TaMoO4 (Pm)

This crystal was built from TaMoS4 (Pm; itself made from MoS2 by substitution) by replacing S by O.

rev-vdW-DF2: plane-wave DFT (VASP), gave the structure

Computing times, on virtual CPUs of a shared server
Method | k-points | One run
rev-vdW-DF2 (VASP) | 8×14×8 | 98 s on 4 CPUs
One run is the wall time to compute the 6-atom cell from scratch, at fixed geometry with those k-points, plus any analysis of its bands, orbitals and charges, which differs between methods.

The density of states is a broadened average over interpolated bands, and can be 20% or more from the value at the Fermi level itself.

data_TaMoO4
_symmetry_space_group_name_H-M 'Pm'
_symmetry_Int_Tables_number 6
_cell_length_a 5.033
_cell_length_b 2.9
_cell_length_c 5.192
_cell_angle_alpha 90
_cell_angle_beta 108.82
_cell_angle_gamma 90
loop_
_atom_site_label
_atom_site_fract_x
_atom_site_fract_y
_atom_site_fract_z
O1 0.5871 0 0.757
O2 0.7488 0 0.2439
O3 0.0842 0.5 0.7585
O4 0.2458 0.5 0.2433
Mo1 0.9996 0 0.0008
Ta1 0.5024 0.5 0.0005

Property | rev-vdW-DF2
Formation energy (eV/atom) | −2.282
Volume per atom (Å³) | 11.96
Density of states at E_F (states/eV per atom) | 0.31

It has no band gap in rev-vdW-DF2, and the states at the Fermi level are mainly Mo d, Ta d and O p.